Relaxed structures: K2LaReN4

Films of K2LaReN4 with (100) faces were cut to different thicknesses. Each has the bulk's composition, and bare surfaces. The in-plane lattice was held at the bulk's, and all atoms relaxed.

K2LaReN4 (I-4), relaxed in r2SCAN:
{"group": "I-4", "cell": {"a": 6.19, "c": 8.394}, "sites": [["K", "2a", 0, 0, 0], ["K", "2d", 0, 0.5, 0.75], ["La", "2b", 0, 0, 0.5], ["N", "8g", 0.1473, 0.3044, 0.3696], ["Re", "2c", 0, 0.5, 0.25]]}

K2LaReN4 (I-4), relaxed in HSE06:
{"group": "I-4", "cell": {"a": 6.075, "c": 8.896}, "sites": [["K", "2a", 0, 0, 0], ["K", "2d", 0, 0.5, 0.75], ["La", "2b", 0, 0, 0.5], ["N", "8g", 0.1442, 0.2992, 0.3634], ["Re", "2c", 0, 0.5, 0.25]]}

The (100) surface of K2LaReN4 (I-4), 6.1 Å film, relaxed in r2SCAN:
16
Lattice="6.1896 0 0 0 8.394 0 0 0 18.4641" pbc="T T F"
K 3.888 2.836 6.218
N 5.732 0.859 7.228
N 0.089 3.78 7.359
K 1.058 6.829 7.365
Re 0.503 2.154 8.034
N 2.307 1.797 8.194
N 3.435 6.45 8.801
La 4.074 0.477 9.028
La 5.211 4.674 9.436
N 5.849 2.253 9.663
N 0.788 5.994 10.271
Re 2.592 6.351 10.43
K 2.037 2.632 11.099
N 3.006 7.978 11.105
N 3.553 5.056 11.236
K 5.396 7.033 12.246

The (100) surface of K2LaReN4 (I-4), 6.1 Å film, relaxed in PBEsol:
16
Lattice="6.0747 0 0 0 8.6435 0 0 0 18.4641" pbc="T T F"
K 3.728 2.744 6.268
N 5.524 0.855 7.349
N 0.061 3.772 7.289
K 1.101 7.34 7.435
Re 0.432 2.185 8.072
N 2.22 1.765 8.27
N 3.455 6.731 8.783
La 3.97 0.538 9.207
La 5.142 4.86 9.257
N 5.657 2.41 9.681
N 0.817 6.086 10.195
Re 2.605 6.507 10.392
K 1.937 3.018 11.029
N 3.588 5.176 11.115
N 2.976 8.094 11.175
K 5.384 7.066 12.196

The (100) surface of K2LaReN4 (I-4), 9.1 Å film, relaxed in r2SCAN:
24
Lattice="6.1896 0 0 0 8.394 0 0 0 21.5014" pbc="T T F"
N 5.717 0.75 6.812
N 0.273 3.72 6.981
K 3.102 4.098 7.651
K 0.219 6.309 7.714
Re 0.208 2.143 7.768
La 3.677 0.502 7.927
N 1.815 1.781 8.555
N 5.085 2.206 9.106
N 3.859 7.099 9.407
N 1.807 5.074 10.033
K 3.095 2.6 10.751
La 0 3.703 10.751
Re 3.095 6.121 10.751
K 0 8.346 10.751
N 4.383 5.074 11.469
N 2.33 7.099 12.094
N 1.104 2.206 12.396
N 4.375 1.781 12.947
La 2.513 0.502 13.575
Re 5.982 2.143 13.733
K 5.971 6.309 13.787
K 3.088 4.098 13.85
N 5.917 3.72 14.52
N 0.473 0.75 14.689

The (100) surface of K2LaReN4 (I-4), 9.1 Å film, relaxed in PBEsol:
24
Lattice="6.0747 0 0 0 8.6435 0 0 0 21.5014" pbc="T T F"
N 5.51 0.988 6.76
N 0.047 3.94 7.336
K 3.047 4.198 7.667
Re 0.15 2.243 7.856
La 3.603 0.496 7.963
K 0.171 6.443 8.009
N 1.84 1.882 8.464
N 5.029 2.041 9.269
N 3.737 7.264 9.382
N 1.733 5.2 10.092
K 3.037 2.722 10.751
La 0 3.767 10.751
Re 3.037 6.27 10.751
K 0 8.606 10.751
N 4.342 5.2 11.41
N 2.338 7.264 12.12
N 1.045 2.041 12.232
N 4.235 1.882 13.037
La 2.472 0.496 13.538
K 5.903 6.443 13.492
Re 5.924 2.243 13.645
K 3.028 4.198 13.834
N 6.027 3.94 14.165
N 0.565 0.988 14.741

The (100) surface of K2LaReN4 (I-4), 12.1 Å film, relaxed in r2SCAN:
32
Lattice="6.1896 0 0 0 8.394 0 0 0 24.5387" pbc="T T F"
N 5.218 1.083 6.745
K 0.035 6.639 7.698
N 6.119 3.878 7.825
La 3.327 0.381 7.971
Re 5.976 2.094 8.034
K 2.776 3.994 8.067
N 1.372 1.43 8.661
N 3.757 6.775 9.155
N 4.684 1.906 9.329
N 1.015 6.091 10.256
La 5.613 4.233 10.383
Re 2.777 6.263 10.634
K 5.852 8.381 10.838
N 3.404 4.621 11.064
K 2.542 1.973 11.221
N 3.001 7.409 12.022
N 0.094 3.212 12.517
K 0.553 6.17 13.317
N 5.88 0.424 13.475
K 3.432 4.184 13.701
Re 0.317 2.066 13.905
La 3.672 0.036 14.156
N 2.08 1.894 14.282
N 4.6 6.103 15.21
N 5.527 2.578 15.383
N 1.723 5.627 15.878
Re 3.308 6.291 16.505
K 0.318 8.191 16.472
La 5.957 4.578 16.568
N 3.166 8.075 16.714
K 3.06 2.442 16.841
N 4.066 5.28 17.793

The (100) surface of K2LaReN4 (I-4), 12.1 Å film, relaxed in PBEsol:
32
Lattice="6.0747 0 0 0 8.6435 0 0 0 24.5387" pbc="T T F"
N 5.178 1.214 6.831
K 0.046 6.695 7.862
La 3.293 0.447 7.997
N 6.003 3.986 8.026
K 2.828 4.094 8.066
Re 5.919 2.181 8.162
N 1.45 1.554 8.767
N 3.319 6.937 8.911
N 4.649 1.899 9.453
N 0.83 6.243 10.422
La 5.558 4.267 10.523
Re 2.63 6.434 10.538
K 5.849 0.03 10.934
N 3.322 4.796 10.934
K 2.566 2.092 11.226
N 2.999 7.636 11.853
N 0.038 3.314 12.686
K 0.472 6.414 13.313
N 5.79 0.474 13.604
K 3.263 4.351 13.604
Re 0.407 2.112 14.001
La 3.554 8.589 14.015
N 2.207 1.921 14.116
N 4.463 6.221 15.086
N 5.793 2.615 15.627
N 1.588 5.876 15.771
Re 3.193 6.503 16.377
La 5.819 4.769 16.542
N 3.109 8.307 16.513
K 0.209 8.416 16.472
K 2.992 2.373 16.677
N 3.934 5.535 17.708

The (100) surface of K2LaReN4 (I-4), 15.2 Å film, relaxed in r2SCAN:
40
Lattice="6.1896 0 0 0 8.394 0 0 0 27.5761" pbc="T T F"
N 5.214 0.902 7.09
K 0.224 6.694 7.215
N 6.116 3.836 7.922
K 2.845 3.843 7.997
Re 6.085 2.029 8.215
La 3.512 0.172 8.578
N 1.573 1.466 8.693
N 1.944 6.497 9.214
N 4.982 1.886 9.639
La 5.771 4.479 10.293
N 4.506 6.996 10.412
N 3.432 4.414 10.715
Re 2.931 6.135 10.678
K 0.258 0.2 11.137
K 2.8 2.095 11.434
N 2.088 6.64 12.226
N 0.311 3.487 12.355
N 4.732 1.371 13.511
Re 0 2.42 13.788
K 3.095 4.235 13.788
K 0 5.868 13.788
La 3.095 8.088 13.788
N 1.458 1.371 14.066
N 5.878 3.487 15.221
N 4.102 6.64 15.35
K 3.39 2.095 16.142
K 5.931 0.2 16.439
N 2.758 4.414 16.861
Re 3.258 6.135 16.898
N 1.684 6.996 17.164
La 0.419 4.479 17.283
N 1.207 1.886 17.937
N 4.246 6.497 18.362
N 4.617 1.466 18.883
La 2.678 0.172 18.998
Re 0.104 2.029 19.361
K 3.345 3.843 19.579
N 0.073 3.836 19.654
K 5.966 6.694 20.361
N 0.976 0.902 20.486

The (100) surface of K2LaReN4 (I-4), 15.2 Å film, relaxed in PBEsol:
40
Lattice="6.0747 0 0 0 8.6435 0 0 0 27.5761" pbc="T T F"
N 5.112 0.903 7.241
K 0.111 6.891 7.385
K 2.781 3.887 8.113
N 5.973 3.875 8.061
Re 5.949 2.06 8.369
La 3.422 0.175 8.699
N 1.543 1.514 8.885
N 1.881 6.712 9.265
N 4.821 1.89 9.765
La 5.685 4.625 10.334
N 4.468 7.17 10.417
Re 2.886 6.331 10.714
N 3.362 4.595 10.753
K 0.252 0.18 11.206
K 2.744 2.27 11.511
N 2.071 6.858 12.278
N 0.297 3.592 12.357
N 4.625 1.442 13.529
Re 0 2.509 13.788
K 3.037 4.475 13.788
K 0 5.962 13.788
La 3.037 8.368 13.788
N 1.45 1.442 14.047
N 5.777 3.592 15.219
N 4.003 6.858 15.298
K 3.331 2.27 16.065
K 5.823 0.18 16.37
N 2.713 4.595 16.823
Re 3.188 6.331 16.862
La 0.39 4.625 17.242
N 1.607 7.17 17.159
N 1.254 1.89 17.811
N 4.194 6.712 18.311
N 4.531 1.514 18.691
La 2.653 0.175 18.878
Re 0.125 2.06 19.207
N 0.101 3.875 19.515
K 3.293 3.887 19.463
K 5.963 6.891 20.191
N 0.963 0.903 20.336

The (100) surface of K2LaReN4 (I-4), 15.2 Å film, relaxed in HSE06:
40
Lattice="6.0682 0 0 0 8.9234 0 0 0 27.5761" pbc="T T F"
N 5.085 0.96 7.242
K 0.107 7.232 7.416
K 2.757 3.953 8.023
N 5.95 3.895 8.067
Re 5.926 2.093 8.373
La 3.412 0.202 8.718
N 1.523 1.538 8.846
N 1.912 7.009 9.263
N 4.827 1.918 9.778
La 5.628 4.7 10.313
N 4.509 7.333 10.372
N 3.295 4.8 10.689
Re 2.913 6.557 10.674
K 0.273 0.141 11.199
K 2.734 2.424 11.518
N 2.151 7.113 12.25
N 0.23 3.672 12.361
N 4.626 1.51 13.59
Re 0 2.582 13.788
K 3.034 4.694 13.788
K 0 6.11 13.788
La 3.034 8.671 13.788
N 1.442 1.51 13.986
N 5.838 3.672 15.215
N 3.917 7.113 15.326
K 3.334 2.424 16.058
K 5.795 0.141 16.378
N 2.773 4.8 16.887
Re 3.155 6.557 16.902
N 1.56 7.333 17.204
La 0.44 4.7 17.263
N 1.241 1.918 17.799
N 4.156 7.009 18.313
N 4.546 1.538 18.73
La 2.656 0.202 18.858
Re 0.142 2.093 19.203
N 0.118 3.895 19.509
K 3.312 3.953 19.553
K 5.961 7.232 20.16
N 0.984 0.96 20.334
